Crystal record: MgSc2Se4 (I-4)

This crystal was derived from MgIn2Se4 (I-4) by replacing In by Sc.

The geometry is from HSE06 (VASP, 450 eV cutoff) under symmetry constraints. Values from r2SCAN (VASP), the machine-learned potential PET-OMat-S+D3(BJ) and LAK (VASP) follow a separate relaxation.

Computing times, on virtual CPUs of a shared AMD EPYC server
Method | k-points | One run
HSE06 (VASP) | 2×2×2 | 7.1 min on 1 CPU
r2SCAN (VASP) | 6×6×6 | 4.8 min on 1 CPU
LAK (VASP) | 6×6×6 | 3.9 min on 2 CPUs
PBEsol0 (VASP) | 3×3×3 | 3.8 min on 16 CPUs
PET-OMat-S+D3(BJ) | n/a | under 1 s on 1 CPU
One run is the wall time to compute the 7-atom cell from scratch, at fixed geometry with those k-points, plus any analysis of its bands, orbitals and charges, which differs between methods. Semilocal runs correct the energies, forces and stresses of HSE06 (VASP) and PBEsol0 (VASP) for a coarse k-mesh, and a single run's time leaves them out.

The HSE06 k-mesh is coarse, which can put its gap about 0.1 eV off.

Property | HSE06 | r2SCAN | PET-OMat-S+D3(BJ) | LAK
Band gap (eV) | 3.05 | 2.41 | n/a | 2.52
Formation energy (eV/atom) | −1.575 | −1.597 | −1.318 | −1.547
Volume per atom (Å³) | 29.85 | 29.65 | 27.98 | 30.33
Bulk modulus (GPa) | 24 | 25 | 27 | n/a
Harmonic-mean electron mass (m_e) | n/a | 1.302 | n/a | 1.338
Harmonic-mean hole mass (m_e) | n/a | 3.32 | n/a | 3.42
Shear modulus (GPa) | 9 | 10 | 8 | n/a
Debye temperature from elasticity (K) | 177 | 180 | 164 | n/a
Highest TO phonon at Γ (cm⁻¹) | n/a | n/a | 297 | n/a

In HSE06 the gap is indirect; the valence edge is mainly Se p; the conduction edge is mainly Sc d.

A sample of this composition has been made, with a cell that fits Fd-3m (quoted by Glaser et al., 2024).

At 0 K, PBEsol in the program VASP finds no imaginary vibration at the zone centre.

The crystal is tetragonal (I-4). Its primitive cell in extended XYZ format, in Å:
7
Lattice="-2.9651 2.9651 5.9426 2.9651 -2.9651 5.9426 2.9651 2.9651 -5.9426" pbc="T T T"
Mg 0 0 0
Se -1.469 1.483 4.44
Se 1.483 1.469 7.445
Se 4.434 1.482 -1.503
Se 1.482 1.496 1.503
Sc 0 0 5.943
Sc 2.965 0 2.971

Mg has 4 Se at 2.59 Å; Sc has 4 Se at 2.57 Å.